Relaxed structures from a DFT study of interstitial P in GeO2 (P42/mnm)

They can include metastable forms and reference structures, such as a clean host or a free molecule. Learned potentials proposed many of the starting structures, and made any amorphous part.

A periodic cell (Ge32O64P, charge +1), relaxed in HSE06:
97
Lattice="0 8.8233 -5.7402 8.8233 0 -5.7402 -8.8233 0 -5.7402" pbc="T T T"
O 0.846 8.024 -15.801
O -1.337 7.399 -14.343
Ge -0.088 8.793 -14.347
O 0.863 3.598 -12.951
O -3.534 7.931 -12.963
O -0.886 5.245 -12.946
Ge -2.195 6.596 -12.914
Ge 2.187 6.634 -12.936
O 5.29 7.93 -12.897
O 0.83 7.953 -12.927
O -1.313 3.009 -11.482
Ge -4.396 4.421 -11.477
Ge -0.042 4.453 -11.529
O -3.053 5.764 -11.493
O 1.34 5.759 -11.502
O -1.334 7.446 -11.497
O -5.761 7.486 -11.487
O 3.056 7.459 -11.495
Ge -4.34 8.732 -11.533
Ge 0 8.806 -11.496
Ge 8.734 8.791 -11.512
O -1.177 0.598 -10.06
P 1.056 1.941 -10.065
Ge -2.242 2.165 -10.062
Ge 3.168 2.418 -10.059
O 5.066 3.42 -10.06
O -3.535 3.569 -10.061
O 0.836 3.655 -10.062
O 3.543 5.247 -10.061
O -5.265 5.272 -10.061
O -0.878 5.268 -10.06
Ge -6.623 6.63 -10.062
Ge -2.184 6.603 -10.059
Ge 2.191 6.617 -10.061
Ge 6.63 6.638 -10.059
O -3.506 7.912 -10.06
O 0.851 7.956 -10.06
O 5.258 7.956 -10.06
O -5.745 3.058 -8.655
O -3.12 1.384 -8.605
O -1.314 3.008 -8.64
Ge -4.396 4.422 -8.645
Ge -0.041 4.452 -8.592
Ge 4.449 4.52 -8.559
O -7.486 5.79 -8.635
O -3.054 5.763 -8.628
O 1.341 5.76 -8.619
O 5.778 5.755 -8.647
O -1.333 7.447 -8.624
O -5.763 7.484 -8.634
O 3.055 7.458 -8.625
Ge -4.34 8.731 -8.587
Ge 0 8.806 -8.624
O 1.251 1.374 -8.37
O 3.186 3.135 -8.432
Ge -6.605 2.207 -7.276
O -5.257 0.82 -7.184
O -0.935 0.802 -7.165
O 3.567 0.82 -7.196
Ge -2.217 2.209 -7.189
Ge 6.606 2.209 -7.189
O -3.496 3.618 -7.217
O 0.862 3.597 -7.17
O 5.327 3.618 -7.164
O -0.886 5.245 -7.175
O -5.251 5.319 -7.232
Ge -2.195 6.596 -7.209
Ge 2.187 6.634 -7.182
O 0.831 7.953 -7.192
Ge 2.216 2.205 -7.109
O 3.573 5.319 -7.149
O -7.572 1.378 -6.012
O -5.636 3.134 -5.948
O -3.073 1.339 -5.761
O 5.703 1.382 -5.776
Ge -4.374 4.52 -5.822
O -1.339 7.398 -5.777
Ge 4.397 0 -5.748
O 1.336 1.349 -5.713
O -1.376 3.058 -5.735
O 3.077 3.056 -5.727
Ge 0.004 4.41 -5.741
O -3.044 5.755 -5.733
O 1.337 5.788 -5.745
O -5.104 0.75 -4.32
O -0.866 0.819 -4.32
O 3.545 0.839 -4.32
Ge -2.175 2.144 -4.321
Ge 2.199 2.197 -4.319
O 0.86 3.564 -4.32
O -0.864 5.256 -4.32
Ge 4.397 0 -2.892
O -3.071 1.339 -2.879
O 1.335 1.349 -2.927
O -1.377 3.057 -2.905
Ge 0.004 4.41 -2.9
O -0.934 0.802 -1.474

A periodic cell (Ge32O64P, charge +2, net moment 1 μB), relaxed in HSE06:
97
Lattice="0 8.8233 -5.7402 8.8233 0 -5.7402 -8.8233 0 -5.7402" pbc="T T T"
O 0.79 7.947 -15.801
O -1.401 7.444 -14.363
Ge -0.122 8.725 -14.352
O -0.879 5.271 -12.973
O -3.559 7.923 -12.961
O 0.843 7.966 -12.951
O 0.84 3.533 -12.922
Ge -2.207 6.607 -12.906
Ge 2.179 6.623 -12.944
O 5.265 7.923 -12.9
Ge -0.089 4.455 -11.559
O -1.362 3.05 -11.502
Ge -4.393 4.426 -11.467
O 1.337 5.707 -11.497
O -3.033 5.752 -11.486
O -5.79 7.49 -11.477
O -1.329 7.457 -11.501
O 3.034 7.452 -11.5
Ge -4.354 8.702 -11.526
Ge 0.01 8.806 -11.505
Ge 4.375 8.818 -11.489
O 1.171 1.352 -11.42
O -0.903 0.846 -10.06
P 1.379 2.077 -10.061
Ge -2.261 2.2 -10.06
Ge 3.48 2.476 -10.06
O 5.092 3.421 -10.061
O 0.672 3.455 -10.061
O -3.547 3.562 -10.06
O 3.545 5.24 -10.061
O -5.254 5.285 -10.06
O -0.847 5.26 -10.061
Ge -6.636 6.606 -10.06
Ge -2.174 6.605 -10.06
Ge 2.171 6.605 -10.06
Ge 6.602 6.616 -10.06
O -3.508 7.896 -10.06
O 0.854 7.954 -10.06
O 5.241 7.953 -10.06
O 1.171 1.351 -8.701
O -5.747 3.074 -8.662
Ge -4.393 4.426 -8.653
O -3.099 1.348 -8.616
O -1.362 3.049 -8.618
Ge -0.089 4.456 -8.562
O -7.485 5.75 -8.628
O 1.337 5.707 -8.624
O -3.033 5.751 -8.635
O 5.781 5.756 -8.64
O -5.79 7.49 -8.644
O -1.328 7.457 -8.62
O 3.034 7.452 -8.621
Ge -4.354 8.702 -8.594
Ge 0.01 8.806 -8.615
Ge 4.375 8.818 -8.632
Ge 4.44 4.573 -8.521
O 3.195 3.16 -8.423
Ge -6.574 2.244 -7.268
O -5.248 5.346 -7.255
O -5.302 0.83 -7.155
O -0.887 0.829 -7.185
O 3.522 0.829 -7.226
Ge -2.229 2.205 -7.19
Ge 6.594 2.206 -7.191
O 0.84 3.533 -7.199
O -3.51 3.619 -7.217
O 5.314 3.619 -7.164
Ge -2.208 6.607 -7.214
Ge 2.179 6.623 -7.177
O 0.843 7.966 -7.17
Ge 2.25 2.244 -7.112
O -0.879 5.272 -7.147
O 3.575 5.346 -7.126
O -5.629 3.159 -5.958
Ge -4.384 4.573 -5.86
O -3.078 1.327 -5.755
O 1.347 1.345 -5.764
O 5.724 1.348 -5.764
O 1.339 5.749 -5.753
O -1.4 7.444 -5.757
Ge -0.122 8.725 -5.769
O -1.381 3.057 -5.739
O 3.076 3.074 -5.718
Ge -0.003 4.395 -5.734
O -3.043 5.756 -5.741
O -5.121 0.739 -4.32
O -0.831 0.823 -4.32
O 3.526 0.843 -4.32
Ge -2.125 2.117 -4.32
Ge 2.199 2.197 -4.32
O 0.845 3.531 -4.32
O -0.869 5.264 -4.32
O -3.078 1.327 -2.885
O 1.347 1.345 -2.876
O -1.381 3.057 -2.902
Ge -0.003 4.395 -2.907
O -0.887 0.829 -1.456

A periodic cell (Ge32O64P, charge -1), relaxed in HSE06:
97
Lattice="0 8.8233 -5.7402 8.8233 0 -5.7402 -8.8233 0 -5.7402" pbc="T T T"
P 1.249 8.472 -15.798
O -1.425 7.508 -14.348
O 0.802 3.535 -12.914
O -0.829 5.318 -12.938
Ge -2.208 6.634 -12.916
Ge 2.202 6.625 -12.919
O -3.564 7.979 -12.91
O 0.844 7.953 -12.876
O 5.26 7.979 -12.938
O 1.366 1.607 -11.499
O -1.388 3.122 -11.512
O 3.133 3.159 -11.49
Ge -0.006 4.433 -11.496
Ge 4.451 4.459 -11.47
O -3.031 5.759 -11.488
O 1.385 5.755 -11.478
O -5.733 7.385 -11.476
O -1.359 7.5 -11.485
O 3.074 7.488 -11.489
O 7.397 7.502 -11.502
Ge -4.432 8.822 -11.478
Ge 0.055 8.811 -11.475
O -1.102 0.989 -10.056
Ge -2.283 2.287 -10.055
Ge 2.249 2.348 -10.052
O -3.551 3.566 -10.054
O 0.853 3.641 -10.054
O 5.311 3.593 -10.054
O -5.118 5.184 -10.055
O -0.854 5.304 -10.054
O 3.605 5.325 -10.054
Ge -6.493 6.244 -10.053
Ge -2.189 6.641 -10.054
Ge 2.234 6.618 -10.055
Ge 6.62 6.626 -10.052
O -3.566 7.962 -10.054
O 0.884 7.96 -10.055
O 5.26 7.997 -10.055
O -8.068 6.968 -10.034
Ge -4.414 0.02 -8.606
Ge -0.208 0.134 -8.571
O -3.124 1.404 -8.57
O 1.363 1.609 -8.603
O -5.726 3.073 -8.611
O -1.387 3.119 -8.597
O 3.134 3.16 -8.617
Ge -8.807 4.404 -8.61
Ge -4.354 4.394 -8.56
Ge -0.006 4.434 -8.612
Ge 4.451 4.459 -8.638
O -3.033 5.757 -8.622
O 1.386 5.756 -8.63
O 5.787 5.774 -8.621
O -5.733 7.383 -8.632
O -1.359 7.501 -8.624
O 3.074 7.487 -8.62
Ge -4.431 8.822 -8.63
Ge 0.054 8.812 -8.636
O -7.26 5.468 -8.483
O -5.291 0.852 -7.156
O 3.533 0.852 -7.212
Ge -2.224 2.241 -7.164
Ge 6.6 2.24 -7.202
Ge -6.593 2.272 -7.174
Ge 2.231 2.274 -7.194
O 0.804 3.54 -7.191
O -3.517 3.575 -7.154
O 5.305 3.576 -7.214
O -5.171 5.307 -7.162
O -0.832 5.317 -7.171
O 3.65 5.306 -7.205
Ge -2.211 6.631 -7.196
Ge 2.202 6.625 -7.189
O 0.842 7.953 -7.236
O -0.88 0.903 -7.123
O 1.553 5.481 -5.881
Ge 4.408 0.02 -5.762
Ge 8.61 0.121 -5.801
O 1.377 1.371 -5.755
O 5.698 1.404 -5.798
O 3.097 3.074 -5.756
Ge 0.013 4.405 -5.758
Ge 4.472 4.396 -5.807
O -3.052 1.356 -5.74
O -1.345 3.067 -5.74
O -3.035 5.775 -5.744
O -5.182 0.948 -4.313
O -0.815 0.854 -4.315
O 3.559 0.875 -4.314
Ge -2.197 2.204 -4.315
Ge 2.212 2.203 -4.313
O 0.868 3.542 -4.314
O -0.881 5.214 -4.314
O -3.051 1.356 -2.888
O 1.375 1.371 -2.873
O -1.345 3.066 -2.887
O -0.879 0.902 -1.505

A periodic cell (Ge32O64P, net moment 1 μB), relaxed in HSE06:
97
Lattice="0 8.8233 -5.7402 8.8233 0 -5.7402 -8.8233 0 -5.7402" pbc="T T T"
P 1.245 8.406 -15.82
O -1.391 7.538 -14.346
O 0.799 3.525 -12.91
O -0.825 5.316 -12.94
Ge -2.194 6.646 -12.92
Ge 2.209 6.621 -12.917
O -3.583 7.966 -12.903
O 0.837 7.973 -12.876
O 5.24 7.966 -12.944
O 1.371 1.566 -11.503
O -1.379 3.104 -11.507
O 3.121 3.163 -11.491
Ge -0.008 4.437 -11.497
Ge 4.452 4.474 -11.472
O -3.015 5.756 -11.492
O 1.385 5.759 -11.484
O -1.362 7.511 -11.482
O 3.065 7.495 -11.492
O 7.422 7.533 -11.507
O -5.84 7.446 -11.438
O -0.994 0.964 -10.054
Ge -2.24 2.252 -10.053
Ge 2.235 2.375 -10.052
O -3.53 3.541 -10.054
O 0.849 3.634 -10.053
O 5.294 3.596 -10.052
O -5.086 5.209 -10.054
O -0.846 5.306 -10.054
O 3.603 5.332 -10.053
Ge -2.192 6.638 -10.056
Ge 2.23 6.625 -10.054
Ge 6.639 6.65 -10.052
O -3.595 7.957 -10.055
O 0.876 7.963 -10.057
O 5.263 7.992 -10.054
Ge -6.526 6.145 -10.047
O -8.08 6.95 -10.044
O -5.828 7.435 -8.666
Ge 0.042 8.822 -8.653
Ge -4.412 0.015 -8.609
O -3.088 1.379 -8.582
O 1.363 1.573 -8.592
O -5.724 3.082 -8.614
O -1.376 3.105 -8.6
O 3.118 3.163 -8.613
Ge -4.328 4.384 -8.569
Ge -0.008 4.439 -8.609
Ge 4.451 4.476 -8.634
O -3.018 5.754 -8.62
O 1.385 5.757 -8.625
O 5.801 5.788 -8.623
O -1.367 7.51 -8.63
O 3.065 7.495 -8.616
Ge -0.126 0.168 -8.515
O -7.269 5.456 -8.49
O -5.281 0.863 -7.161
O 3.541 0.863 -7.205
Ge -2.229 2.238 -7.167
Ge 6.591 2.239 -7.202
Ge -6.591 2.275 -7.178
Ge 2.233 2.279 -7.181
O 0.8 3.532 -7.192
O -3.523 3.57 -7.152
O 5.298 3.571 -7.215
O -5.162 5.322 -7.177
O -0.828 5.317 -7.168
O 3.66 5.325 -7.188
Ge -2.202 6.64 -7.192
Ge 2.204 6.622 -7.192
O 0.829 7.964 -7.245
O -0.874 0.919 -7.107
Ge 8.662 0.148 -5.864
O 1.552 5.465 -5.872
Ge 4.41 0.015 -5.759
O 5.737 1.377 -5.785
Ge -0.006 4.383 -5.758
Ge 4.496 4.388 -5.797
Ge -4.431 0.006 -5.741
Ge 0.043 0 -5.722
O -3.071 1.357 -5.734
O 1.381 1.371 -5.749
O -1.363 3.068 -5.74
O 3.1 3.084 -5.75
O -3.023 5.786 -5.742
O -5.278 0.897 -4.312
O -0.825 0.868 -4.316
O 3.57 0.877 -4.313
Ge -2.215 2.211 -4.313
Ge 2.221 2.201 -4.311
O 0.863 3.538 -4.313
O -0.875 5.217 -4.313
Ge -4.435 0.002 -2.886
O -3.072 1.357 -2.894
O 1.381 1.369 -2.876
O -1.364 3.068 -2.887
Ge -0.005 4.38 -2.867
O -0.878 0.92 -1.528

A periodic cell (Ge32O64P, charge +5), relaxed in DD-RSH-CAM:
97
Lattice="0 8.8233 -5.7402 8.8233 0 -5.7402 -8.8233 0 -5.7402" pbc="T T T"
O 0.749 7.952 -15.801
O -1.414 7.463 -14.375
Ge -0.051 8.592 -14.258
O -0.866 5.279 -12.978
O -3.562 7.953 -12.958
O 0.847 3.54 -12.902
Ge -2.218 6.612 -12.897
Ge 2.203 6.592 -12.928
O 0.876 7.922 -12.9
O 5.261 7.954 -12.903
Ge -0.068 4.489 -11.567
O -1.378 3.082 -11.496
Ge -4.424 4.439 -11.487
O 1.361 5.708 -11.479
O -3.047 5.76 -11.488
O 3.046 7.449 -11.501
O -5.799 7.468 -11.481
O -1.337 7.455 -11.498
O 7.409 7.463 -11.486
Ge -4.387 8.689 -11.533
Ge 0.031 8.811 -11.489
Ge 4.377 8.82 -11.482
O 1.26 1.347 -11.37
O -0.691 1.08 -10.06
P 0.676 1.873 -10.06
Ge -2.367 2.327 -10.06
Ge 3.725 2.423 -10.06
O 0.738 3.385 -10.06
O 5.156 3.487 -10.06
O -3.607 3.604 -10.06
O -0.822 5.243 -10.06
O -5.266 5.277 -10.06
O 3.591 5.278 -10.06
Ge -6.612 6.562 -10.06
Ge -2.187 6.617 -10.061
Ge 2.193 6.622 -10.06
Ge 6.588 6.602 -10.061
O -3.542 7.929 -10.061
O 0.865 7.962 -10.06
O 5.248 7.967 -10.06
O 1.261 1.347 -8.75
O -3.055 1.359 -8.638
O -5.761 3.079 -8.635
O -1.377 3.082 -8.626
O 3.114 3.115 -8.583
Ge -4.423 4.439 -8.633
Ge -0.068 4.489 -8.554
O 1.36 5.708 -8.641
O -7.485 5.76 -8.625
O -3.047 5.761 -8.633
O 5.781 5.773 -8.624
O 3.047 7.45 -8.619
O -5.798 7.468 -8.639
O -1.337 7.455 -8.623
Ge -4.387 8.689 -8.589
Ge 0.031 8.811 -8.631
Ge 4.377 8.82 -8.638
Ge 4.436 4.589 -8.541
O -0.835 0.802 -7.205
O 3.534 0.848 -7.231
Ge -2.236 2.217 -7.189
Ge 6.587 2.217 -7.192
Ge -6.577 2.252 -7.233
O 0.847 3.54 -7.218
O -3.564 3.603 -7.194
O 5.26 3.603 -7.187
O -5.27 5.309 -7.228
O 3.553 5.31 -7.152
Ge -2.218 6.612 -7.223
Ge 2.202 6.593 -7.194
O 0.876 7.922 -7.221
O -5.29 0.848 -7.15
Ge 2.246 2.252 -7.147
O -0.866 5.279 -7.143
Ge -0.051 8.593 -5.863
O 1.363 1.355 -5.781
O -1.357 3.033 -5.752
O -5.709 3.114 -5.796
Ge -4.388 4.588 -5.839
O -3.043 5.772 -5.757
O 1.338 5.76 -5.755
O -3.093 1.361 -5.726
O 5.768 1.359 -5.743
O 3.063 3.079 -5.746
Ge 0.003 4.398 -5.734
O -5.236 0.737 -4.321
O -0.809 0.813 -4.32
O 3.548 0.861 -4.32
Ge -2.054 2.106 -4.32
Ge 2.201 2.203 -4.321
O 0.843 3.539 -4.32
O -0.874 5.254 -4.321
O -3.095 1.363 -2.916
O 1.364 1.355 -2.86
O -1.357 3.033 -2.888
Ge 0.004 4.398 -2.907
O -0.835 0.802 -1.436

A periodic cell (Ge32O64P, charge +4, net moment 1 μB), relaxed in DD-RSH-CAM:
97
Lattice="0 8.8233 -5.7402 8.8233 0 -5.7402 -8.8233 0 -5.7402" pbc="T T T"
O 0.809 7.934 -15.777
O -1.361 7.437 -14.366
O 3.015 7.487 -14.357
O 1.329 5.738 -14.305
Ge 4.425 8.792 -14.282
O -3.525 7.874 -13.06
Ge -2.184 6.478 -12.999
O 0.788 3.547 -12.898
O -0.839 5.274 -12.908
Ge 2.19 6.629 -12.892
O 5.245 7.946 -12.893
O 0.798 7.976 -12.896
O -1.388 3.079 -11.48
O 2.984 3.08 -11.48
Ge -0.034 4.422 -11.48
Ge 4.408 4.442 -11.481
O -3.046 5.769 -11.481
O 1.333 5.756 -11.481
O 7.416 7.433 -11.481
O 3.026 7.489 -11.481
O -5.942 7.616 -11.48
O -1.599 7.641 -11.48
Ge -3.237 8.568 -11.481
Ge 4.393 8.822 -11.481
O -0.829 0.86 -10.076
Ge -2.244 2.207 -10.062
O 0.788 3.547 -10.063
O 5.231 3.546 -10.053
O -5.272 5.322 -10.055
O -0.839 5.275 -10.053
Ge 2.19 6.629 -10.069
Ge 6.598 6.59 -10.052
O 5.245 7.946 -10.068
O 0.798 7.977 -10.065
Ge 2.145 2.383 -9.957
O -3.593 3.573 -10.046
O 3.547 5.272 -10.046
Ge -6.703 6.546 -9.979
Ge -2.185 6.477 -9.963
O -3.525 7.874 -9.902
O 1.33 5.738 -8.656
Ge 4.424 8.791 -8.679
Ge -0.026 0.004 -8.61
O -3.075 1.354 -8.594
O 1.342 1.389 -8.614
O -5.777 3.106 -8.636
O -1.37 3.089 -8.646
O 3.046 3.107 -8.585
O 7.453 3.089 -8.575
Ge -4.425 4.426 -8.609
Ge -0.021 4.414 -8.583
Ge 4.398 4.426 -8.612
O -3.051 5.701 -8.575
O 5.772 5.701 -8.646
O -1.362 7.438 -8.596
O 3.014 7.487 -8.605
Ge -6.678 2.384 -7.263
O -5.371 0.883 -7.173
O -0.866 0.887 -7.179
O 3.555 0.858 -7.184
Ge 2.203 2.219 -7.169
Ge 6.579 2.207 -7.158
Ge -2.167 2.311 -7.212
O -3.592 3.546 -7.168
O 0.847 3.567 -7.18
O 5.231 3.574 -7.175
O -5.277 5.272 -7.175
O -0.845 5.274 -7.171
O 3.552 5.322 -7.166
Ge 2.12 6.546 -7.242
Ge -2.226 6.59 -7.169
O 0.809 7.933 -7.184
Ge 0.059 0.101 -5.741
P -5.676 0.311 -5.74
O -7.16 1.112 -5.741
O 5.75 1.343 -5.74
O -2.96 1.441 -5.741
O 1.372 1.377 -5.74
O -1.345 3.117 -5.741
O 3.039 3.071 -5.741
Ge 0.002 4.415 -5.741
Ge 4.38 4.41 -5.74
O -3.061 5.745 -5.74
O 1.364 5.764 -5.74
Ge -0.125 8.692 -5.74
O -5.371 0.883 -4.308
O -0.866 0.887 -4.302
O 3.555 0.858 -4.297
Ge 2.203 2.219 -4.312
Ge -2.167 2.311 -4.269
O 0.847 3.567 -4.301
O -0.845 5.274 -4.31
Ge -0.026 0.004 -2.871
O -3.075 1.354 -2.887
O 1.342 1.389 -2.867
Ge -0.022 4.414 -2.898
O -0.829 0.86 -1.405

A periodic cell (Ge32O64P, charge +3), relaxed in DD-RSH-CAM:
97
Lattice="0 8.8233 -5.7402 8.8233 0 -5.7402 -8.8233 0 -5.7402" pbc="T T T"
O 0.805 7.941 -15.768
O -1.341 7.432 -14.375
O 3.015 7.48 -14.352
O 1.327 5.74 -14.306
Ge 4.422 8.796 -14.28
O -3.483 7.879 -13.111
Ge -2.185 6.502 -12.994
O 0.794 3.545 -12.896
O -0.841 5.276 -12.903
Ge 2.19 6.628 -12.894
O 0.795 7.969 -12.892
O 5.249 7.952 -12.887
O -1.391 3.079 -11.48
O 3.008 3.072 -11.481
Ge -0.03 4.418 -11.481
Ge 4.405 4.429 -11.481
O -3.065 5.78 -11.481
O 1.338 5.753 -11.481
O 7.434 7.445 -11.481
O 3.028 7.485 -11.481
O -6.015 7.595 -11.481
O -1.618 7.641 -11.481
Ge -3.371 8.583 -11.481
O -0.831 0.869 -10.073
Ge -2.244 2.208 -10.06
O 0.794 3.545 -10.065
O 5.237 3.544 -10.053
O -5.279 5.321 -10.055
O -0.841 5.276 -10.058
Ge 2.19 6.628 -10.067
Ge 6.607 6.594 -10.054
O 0.795 7.969 -10.069
O 5.249 7.952 -10.074
Ge 2.14 2.336 -9.979
O -3.596 3.575 -10.046
O 3.549 5.271 -10.047
Ge -2.185 6.502 -9.967
Ge -6.711 6.557 -9.985
O -3.483 7.879 -9.85
O 1.328 5.74 -8.656
Ge 4.422 8.796 -8.681
Ge -0.026 0.006 -8.608
O -3.074 1.365 -8.597
O 1.318 1.391 -8.598
O 5.75 1.365 -8.624
O -5.785 3.096 -8.627
O -1.366 3.091 -8.646
O 3.038 3.097 -8.594
O 7.457 3.091 -8.575
Ge -4.429 4.422 -8.607
Ge -0.018 4.415 -8.59
Ge 4.394 4.422 -8.614
O -3.045 5.699 -8.573
O 5.778 5.699 -8.648
O -1.342 7.432 -8.587
O 3.015 7.48 -8.61
O -5.423 0.868 -7.221
O -0.858 0.889 -7.186
O 3.55 0.857 -7.178
Ge 2.194 2.221 -7.171
Ge 6.579 2.208 -7.161
Ge -6.684 2.336 -7.243
Ge -2.156 2.308 -7.206
O -3.587 3.544 -7.168
O 0.848 3.572 -7.183
O 5.228 3.575 -7.175
O -5.275 5.271 -7.174
O -0.842 5.275 -7.175
O 3.545 5.321 -7.167
Ge -2.216 6.594 -7.167
Ge 2.113 6.557 -7.236
O 0.804 7.94 -7.194
Ge 4.394 0 -5.74
Ge 0.035 0.087 -5.74
P -5.508 0.257 -5.74
O -7.175 1.14 -5.741
O -2.893 1.443 -5.741
O 1.361 1.374 -5.74
O 5.746 1.351 -5.74
O -1.326 3.131 -5.741
O 3.038 3.071 -5.741
Ge 0.005 4.421 -5.74
Ge 4.378 4.418 -5.74
O -3.057 5.747 -5.74
O 1.349 5.755 -5.74
Ge -0.089 8.724 -5.741
O -5.423 0.868 -4.26
O -0.858 0.889 -4.295
O 3.55 0.856 -4.303
Ge 2.194 2.221 -4.31
Ge -2.156 2.308 -4.276
O 0.848 3.572 -4.298
O -0.842 5.274 -4.306
Ge -0.026 0.006 -2.873
O 1.318 1.391 -2.883
Ge -0.018 4.415 -2.891
O -0.831 0.869 -1.408

A periodic cell (Ge32O64P, charge +1), relaxed in DD-RSH-CAM:
97
Lattice="0 8.8233 -5.7402 8.8233 0 -5.7402 -8.8233 0 -5.7402" pbc="T T T"
O 0.836 8.02 -15.801
O -1.348 7.403 -14.345
Ge -0.089 8.794 -14.349
O 0.856 3.605 -12.952
O -3.538 7.931 -12.961
O -0.881 5.249 -12.948
Ge -2.195 6.598 -12.913
Ge 2.187 6.634 -12.936
O 5.286 7.93 -12.898
O 0.825 7.953 -12.929
O -1.326 3.014 -11.485
Ge -4.395 4.421 -11.476
Ge -0.046 4.455 -11.53
O -3.049 5.764 -11.494
O 1.341 5.761 -11.501
O -1.34 7.445 -11.496
O -5.763 7.484 -11.486
O 3.051 7.457 -11.496
Ge -4.337 8.731 -11.534
Ge 0 8.805 -11.496
Ge 8.732 8.791 -11.511
O -1.165 0.608 -10.06
P 1.069 1.946 -10.066
Ge -2.244 2.164 -10.062
Ge 3.186 2.422 -10.059
O 5.058 3.421 -10.06
O -3.545 3.567 -10.061
O 0.809 3.644 -10.062
O 3.547 5.247 -10.061
O -5.26 5.269 -10.061
O -0.875 5.271 -10.06
Ge -6.622 6.629 -10.062
Ge -2.186 6.603 -10.059
Ge 2.19 6.617 -10.061
Ge 6.626 6.635 -10.058
O -3.511 7.909 -10.06
O 0.846 7.957 -10.06
O 5.254 7.957 -10.06
O -5.751 3.056 -8.655
O -3.112 1.38 -8.605
O -1.328 3.013 -8.637
Ge -4.395 4.421 -8.645
Ge -0.046 4.454 -8.591
Ge 4.449 4.519 -8.556
O -7.48 5.793 -8.635
O -3.05 5.763 -8.627
O 1.342 5.761 -8.62
O 5.777 5.755 -8.645
O -1.339 7.446 -8.624
O -5.765 7.483 -8.635
O 3.05 7.456 -8.624
Ge -4.337 8.73 -8.585
Ge 0 8.805 -8.623
O 1.253 1.383 -8.363
O 3.194 3.128 -8.434
Ge -6.607 2.206 -7.279
O -5.249 0.817 -7.185
O -0.927 0.801 -7.166
O 3.574 0.817 -7.195
Ge -2.217 2.208 -7.19
Ge 6.606 2.208 -7.188
O -3.503 3.618 -7.218
O 0.856 3.604 -7.169
O 5.32 3.617 -7.163
O -0.882 5.249 -7.173
O -5.249 5.314 -7.232
Ge -2.195 6.597 -7.21
Ge 2.187 6.634 -7.182
O 0.825 7.954 -7.191
Ge 2.214 2.204 -7.106
O 3.574 5.314 -7.149
O -7.571 1.388 -6.018
O -5.627 3.127 -5.947
O -3.062 1.336 -5.761
O 5.71 1.379 -5.775
Ge -4.374 4.519 -5.825
O -1.35 7.401 -5.776
Ge 4.397 -0.001 -5.748
O 1.341 1.349 -5.71
O -1.38 3.054 -5.734
O 3.07 3.054 -5.727
Ge 0.005 4.41 -5.74
O -3.045 5.756 -5.735
O 1.342 5.791 -5.745
O -5.077 0.761 -4.319
O -0.859 0.817 -4.32
O 3.551 0.836 -4.32
Ge -2.168 2.137 -4.321
Ge 2.199 2.196 -4.319
O 0.855 3.568 -4.32
O -0.86 5.257 -4.32
Ge 4.397 -0.001 -2.892
O -3.06 1.337 -2.878
O 1.34 1.349 -2.93
O -1.381 3.053 -2.905
Ge 0.005 4.411 -2.9
O -0.926 0.801 -1.473

A periodic cell (Ge32O64P, net moment 1 μB), relaxed in DD-RSH-CAM:
97
Lattice="0 8.8233 -5.7402 8.8233 0 -5.7402 -8.8233 0 -5.7402" pbc="T T T"
P 1.19 8.425 -15.824
O -1.397 7.525 -14.346
O 0.809 3.537 -12.908
O -0.828 5.307 -12.937
Ge -2.197 6.641 -12.915
Ge 2.212 6.618 -12.918
O -3.576 7.975 -12.905
O 0.829 7.982 -12.876
O 5.246 7.973 -12.943
O 1.387 1.572 -11.493
O -1.377 3.099 -11.51
O 3.129 3.158 -11.487
Ge -0.009 4.435 -11.497
Ge 4.449 4.47 -11.472
O -3.024 5.761 -11.491
O 1.383 5.769 -11.484
O -5.819 7.43 -11.452
O -1.36 7.497 -11.48
O 3.067 7.488 -11.493
O 7.413 7.519 -11.508
O -1.015 0.954 -10.054
Ge -2.244 2.256 -10.053
Ge 2.239 2.378 -10.052
O -3.527 3.547 -10.054
O 0.852 3.642 -10.052
O 5.298 3.609 -10.052
O -5.097 5.183 -10.054
O -0.848 5.296 -10.054
O 3.603 5.327 -10.053
Ge -2.191 6.634 -10.056
Ge 2.234 6.623 -10.054
Ge 6.626 6.639 -10.051
O -3.588 7.963 -10.055
O 0.88 7.968 -10.058
O 5.263 7.995 -10.053
Ge -6.502 6.176 -10.049
O -8.056 6.972 -10.049
O -5.812 7.423 -8.656
Ge 0.046 8.821 -8.656
Ge -4.41 0.018 -8.607
O -3.09 1.388 -8.579
O 1.376 1.577 -8.596
O -5.723 3.072 -8.607
O -1.375 3.099 -8.598
O 3.125 3.156 -8.617
Ge -4.334 4.381 -8.572
Ge -0.009 4.437 -8.61
Ge 4.448 4.472 -8.634
O -3.027 5.758 -8.621
O 1.383 5.766 -8.626
O 5.798 5.791 -8.621
O -1.366 7.495 -8.63
O 3.066 7.489 -8.615
Ge -0.16 0.155 -8.507
O -7.277 5.479 -8.493
O -5.275 0.856 -7.161
O 3.548 0.856 -7.205
Ge -2.232 2.246 -7.163
Ge 6.588 2.248 -7.206
Ge -6.59 2.269 -7.174
Ge 2.234 2.274 -7.183
O 0.808 3.542 -7.195
O -3.52 3.578 -7.155
O 5.301 3.579 -7.212
O -5.166 5.305 -7.177
O -0.831 5.308 -7.171
O 3.656 5.307 -7.189
Ge -2.207 6.632 -7.197
Ge 2.208 6.618 -7.192
O 0.82 7.971 -7.245
O -0.882 0.917 -7.102
Ge 8.619 0.128 -5.872
O 1.545 5.485 -5.871
Ge 4.412 0.018 -5.76
O 5.735 1.386 -5.788
O 3.101 3.075 -5.755
Ge 0.004 4.387 -5.758
Ge 4.492 4.386 -5.794
Ge -4.427 0.005 -5.739
Ge 0.046 0 -5.718
O -3.068 1.37 -5.731
O 1.383 1.377 -5.748
O -1.358 3.068 -5.736
O -3.027 5.788 -5.744
O -5.268 0.884 -4.311
O -0.822 0.858 -4.315
O 3.57 0.871 -4.313
Ge -2.212 2.217 -4.313
Ge 2.222 2.202 -4.311
O 0.867 3.546 -4.312
O -0.86 5.229 -4.313
Ge -4.43 0.002 -2.887
O -3.07 1.37 -2.896
O 1.383 1.375 -2.876
O -1.358 3.068 -2.89
Ge 0.005 4.385 -2.867
O -0.886 0.917 -1.533
